Relaxed structures: In2GaP2Sb

One point defect at a time was put into In2GaP2Sb: P vacancy (site 4 of 4); Sb-on-Ga antisite (next to 1 P and 3 Sb). The perfect cell has 36 atoms. Its lattice was held, and the atoms relaxed.

A neutral P vacancy (site 4 of 4) in In2GaP2Sb (P3m1), 36-atom cell, spin-polarized, relaxed in PBEsol (VASP):
35
Lattice="-6.3072 3.6415 0 -6.3072 -3.6415 0 0 0 20.7063" pbc="T T T"
Ga -7.801 -0.351 0.092
P -4.135 -0.099 2.12
P -12.494 -0.011 2.12
P -8.331 -0.045 2.323
In -4.166 2.322 3.018
In -8.299 2.447 3.018
In -6.182 -1.286 3.125
Sb -8.383 2.42 5.892
Sb -4.185 2.408 5.892
Sb -6.278 -1.231 5.955
Ga -10.476 1.193 6.891
Ga -6.287 1.216 6.886
Ga -2.094 1.195 6.886
P -8.405 -2.426 9.259
P -10.505 1.21 9.271
P -6.306 1.209 9.259
In -8.408 -0.001 10.13
In -4.2 0.006 10.119
In -6.31 3.634 10.119
Sb -8.443 0.019 12.976
Sb -0.131 -0.028 12.965
Sb -4.246 0.127 12.965
In -6.297 -1.22 14.199
In -2.261 -1.217 14.315
In -10.589 -1.075 14.315
P -6.378 -1.173 16.72
P -2.382 -1.207 16.842
P -10.657 -0.975 16.842
In -8.55 -2.338 17.414
In -6.455 1.291 17.414
In -4.519 -2.246 18.272
P -6.237 1.201 19.962
P -2.056 1.159 19.962
Ga -12.553 -0.019 20.398
Ga -4.158 -0.044 20.398

A neutral Sb-on-Ga antisite (next to 1 P and 3 Sb) in In2GaP2Sb (P3m1), 36-atom cell, relaxed in PBEsol (VASP):
{"group": "P31m", "cell": {"a": 7.283, "c": 20.706}, "sites": [["Ga", "2b", "1/3", "2/3", 0.3308], ["Ga", "3c", 0, 0.666, 0.9956], ["In", "1a", 0, 0, 0.8462], ["In", "2b", "1/3", "2/3", 0.8432], ["In", "3c", 0, 0.3223, 0.6844], ["In", "3c", 0, 0.3311, 0.1462], ["In", "3c", 0, 0.6565, 0.4876], ["P", "1a", 0, 0, 0.5057], ["P", "1a", 0, 0, 0.9683], ["P", "2b", "1/3", "2/3", 0.4437], ["P", "2b", "1/3", "2/3", 0.9662], ["P", "3c", 0, 0.3307, 0.8055], ["P", "3c", 0, 0.665, 0.1098], ["Sb", "1a", 0, 0, 0.3547], ["Sb", "3c", 0, 0.3358, 0.2825], ["Sb", "3c", 0, 0.6543, 0.6241]]}
